Computed properties of La2Rh2Ag (P2/m)

La2Rh2Ag was modelled from La2Rh2Au (Cmmm) by replacing Au by Ag.

Structure relaxed by r2SCAN in a DFT program. Relaxed separately: the hybrid HSE06, PBEsol and the machine-learned potential PET-MAD-S 1.6.

Computing times, on virtual CPUs of a shared Intel Xeon server
Method | k-points | One run
r2SCAN | 9×9×5 | 2.9 min on 1 CPU
PBEsol | 9×9×5 | 1.8 min on 1 CPU
r2SCAN+SOC | 9×9×5 | 7 min on 2 CPUs
HSE06 | 7×7×4 | 5.2 min on 2 CPUs
HSE12s | 7×7×4 | 5.9 min on 2 CPUs
PET-MAD-S 1.6 | n/a | under 1 s on 1 CPU
PBEsol+DMFT (w2dynamics) | 10×10×4 | not given
One run is the wall time to compute the 5-atom cell from scratch, at fixed geometry with those k-points, plus any analysis of its bands, orbitals and charges, which differs between methods. DMFT's k-points and times are for primitive cells, which can have fewer atoms, and one run covers its bands and all the iterations of its loop.

To within 0.02 Å, the relaxed crystal has the higher symmetry Cmmm. In a test of crystals so near a higher symmetry, about one in twenty had stopped over 1 meV per atom short of its minimum. HSE06 tends to make a metal's bands too wide and its moments too large, so a GGA is often nearer to measurement. The density of states is a broadened average over interpolated bands, and can be 20% or more from the value at the Fermi level itself.

Property | r2SCAN | HSE06 | PBEsol | PET-MAD-S 1.6
Formation energy (eV/atom) | −0.617 | −0.705 | −0.522 | −0.637
Volume per atom (Å³) | 23.69 | 23.74 | 22.77 | 23.30
Bulk modulus (GPa) | n/a | 76 | 81 | 68
Density of states at E_F (states/eV per atom) | 0.52 | 0.45 | 0.64 | n/a
Shear modulus (GPa) | n/a | 20 | 19 | 19
Debye temperature from elasticity (K) | n/a | 183 | 176 | 179
Highest phonon at Γ (cm⁻¹) | 163 | 159 | 170 | 163

It has no band gap in r2SCAN, and the states at the Fermi level are mainly La d and Rh d. It has none in HSE06 or HSE12s either. Dynamical mean-field theory (PBEsol+DMFT in w2dynamics; U = 4.5 eV and J = 0.67 eV on Rh d; no 4f states) describes the paramagnet at 600 K. Such results depend on U and J. The paramagnet is a Fermi liquid. It has a mass enhancement of 1.1 and no large unscreened d moment.

At 0 K, r2SCAN finds no imaginary vibration at the zone centre.

Monoclinic, P2/m (No. 10), with a = 4.026 Å, b = 3.881 Å, c = 7.839 Å, β = 104.8°
Rh 2n (0.319, 1/2, 0.638)
La 2m (0.142, 0, 0.284)
Ag 1e (1/2, 1/2, 0)